PbSnP2 (P3m1)

PbSnP2 was derived from PbSiAs2 (P3m1; itself made from InN by substitution) by replacing As by P, then replacing Si by Sn.

Structure relaxed by PBE+D3(BJ) in the program VASP. Also run on that structure: G0W0@PBE (VASP). Relaxed separately: the machine-learned potential PET-OMAD-S+D3(BJ).

Computing times, on virtual CPUs of a shared server
Method | k-points | One run
PBE+D3(BJ) (VASP) | 8×8×3 | not given
r2SCAN (VASP) | 8×8×3 | not given
B3PW91 (PySCF) | 5×5×2 | 15 min on 1 CPU
G0W0@PBE (VASP) | 4×4×2 | not given
PET-OMAD-S+D3(BJ) | n/a | under 1 s on 1 CPU
One run is the wall time to compute the 4-atom cell from scratch, at fixed geometry with those k-points, plus any analysis of its bands, orbitals and charges, which differs between methods.

A machine-learned potential finds that this structure, once disturbed, distorts and gains at least 45 meV per atom. The G0W0@PBE gap is rough, as its k-mesh is coarse. Spin-orbit coupling is left out of the properties listed below, though the crystal holds Pb. The formation energy's elemental references include orthorhombic P. In PBE+D3(BJ), the valence edge lies off the points of symmetry and was only roughly located, which at times puts the hole mass 10% or more off.

The crystal is trigonal (P3m1). Its primitive cell in extended XYZ format, in Å:
4
Lattice="4.0057 0 0 -2.0029 3.469 0 0 0 8.7057" pbc="T T T"
Sn 2.003 1.156 0.342
P 0 0 7.924
P 2.003 1.156 2.839
Pb 0 0 4.218

Property | Method and value
Band gap (eV) | PBE+D3(BJ) gives 0.46, G0W0@PBE gives 0.81
Formation energy (eV/atom) | PBE+D3(BJ) gives 0.111, PET-OMAD-S+D3(BJ) gives 0.167
Volume per atom (Å³) | PBE+D3(BJ) gives 30.24, PET-OMAD-S+D3(BJ) gives 28.39
Harmonic-mean electron mass (m_e) | PBE+D3(BJ) gives 0.332
Harmonic-mean hole mass (m_e) | PBE+D3(BJ) gives 0.40

In PBE+D3(BJ) the gap is indirect; the valence edge is mainly P p; the conduction edge is mainly Sn s, P p and Pb p. The hybrid B3PW91 in the program PySCF disagrees on the band gap, giving 1.35 eV.

At 0 K, PBE+D3(BJ) finds it unstable against strain. In PBE+D3(BJ) it is unstable against its elements.